Crystal record: Pb7SeTe6 (C2/m)

The starting structure is that of PbTe (Fm-3m), with 1/7 of the Te replaced by Se in one ordered arrangement.

VASP relaxed the cell in PBEsol, with PBE PAW potentials (Se, Te, Pb_d), a 450 eV cutoff, Gaussian smearing of 0.02 eV. That geometry also served for the hybrid HSE06@PBE (GPAW). A copy was also relaxed with the machine-learned potential PET-OMat-S.

Computing times, on virtual CPUs of a shared server
Method | k-points | One run
PBEsol (VASP) | 6×6×3 | not given
r2SCAN (VASP) | 6×6×3 | not given
HSE06@PBE (GPAW) | 3×3×2 | 14 min on 8 CPUs
PET-OMat-S | n/a | under 1 s on 1 CPU
One run is the wall time to compute the 14-atom cell from scratch, at fixed geometry with those k-points, plus any analysis of its bands, orbitals and charges, which differs between methods.

The HSE06@PBE k-mesh misses a band edge, which was reached by a step of 0.29 eV along the PBEsol bands. Spin-orbit coupling is left out of the properties listed below, though the crystal holds Pb and Te.

Method | Band gap (eV) | Formation energy (eV/atom) | Volume per atom (Å³) | Bulk modulus (GPa)
PBEsol | 0.56 | −0.394 | 32.67 | n/a
HSE06@PBE | 0.91 | n/a | n/a | n/a
PET-OMat-S | n/a | −0.431 | 34.67 | 37

In PBEsol the gap is direct; the valence edge is mainly Te p and Pb s; the conduction edge is mainly Pb p and Te s. The tight-binding model GFN1-xTB disagrees on the bulk modulus, giving 95 GPa.

At 0 K, PET-OMat-S finds a vibration that is very soft or unstable.

The crystal is monoclinic (C2/m). Its primitive cell in extended XYZ format, in Å:
14
Lattice="1.0114 -4.4078 0 -10.1106 0 0.0004 4.0384 0.9266 -10.2628" pbc="T T T"
Se 2.525 -1.741 -5.131
Te -4.571 -3.369 -8.049
Te -1.594 -0.366 -6.617
Te -3.467 -3.115 -3.645
Te -0.49 -0.112 -2.214
Te -6.585 -1.511 -0.831
Te 1.525 -1.97 -9.431
Pb -1.537 -2.672 -8.842
Pb 1.518 0.348 -7.183
Pb -4.646 -1.066 -5.817
Pb -0.415 -2.415 -4.445
Pb -6.579 -3.829 -3.08
Pb -3.524 -0.809 -1.421
Pb 0.506 -2.204 0